Relaxed structures: In6Sn7

Films of In6Sn7 were cut with (0001) or (10-11) faces. Each has the bulk's composition, and bare surfaces. The in-plane lattice was held at the bulk's, and all atoms relaxed.

The (0001) surface of In6Sn7 (R-3m), 10.1 Å film, relaxed in PBEsol (VASP):
13
Lattice="6.4244 0 0 -3.2122 5.5637 0 0 0 22.9114" pbc="T T F"
In 0 3.709 6.635
In 3.212 1.855 7.876
Sn 0 1.782 9.112
Sn -1.669 4.673 9.112
Sn 1.669 4.673 9.112
In 3.212 1.855 11.029
Sn 0 3.709 11.456
In 0 0 11.882
Sn 3.212 0.073 13.799
Sn 1.669 2.745 13.799
Sn 4.755 2.745 13.799
In 0 0 15.036
In 0 3.709 16.276

The (10-11) surface of In6Sn7 (R-3m), 10.9 Å film, relaxed in PBEsol (VASP):
26
Lattice="10.7309 -0.0001 0 -1.923 6.1298 0 0 0 23.3906" pbc="T T F"
In 5.191 4.995 6.71
Sn 7.352 2.306 7.377
In 4.363 1.369 7.789
In 7.832 5.824 7.894
Sn 1.214 1.992 8.326
Sn 0.212 5.188 8.326
In 3.091 4.336 8.783
Sn 9.236 2.898 9.672
Sn 6.857 0.478 9.889
Sn 5.901 3.525 9.889
In 7.925 5.853 10.998
In 2.185 0.685 11.052
Sn 1.121 3.718 11.173
Sn 3.841 4.571 12.218
In 4.7 1.475 12.338
In 7.768 2.437 12.393
Sn 0.028 1.682 13.502
Sn -0.939 4.765 13.502
Sn 6.457 5.392 13.719
In 1.871 3.953 14.608
Sn 5.671 0.168 15.064
Sn 4.75 3.102 15.064
In 7.861 2.466 15.497
In 2.522 0.791 15.601
Sn 8.341 5.983 16.013
In -0.229 3.295 16.681
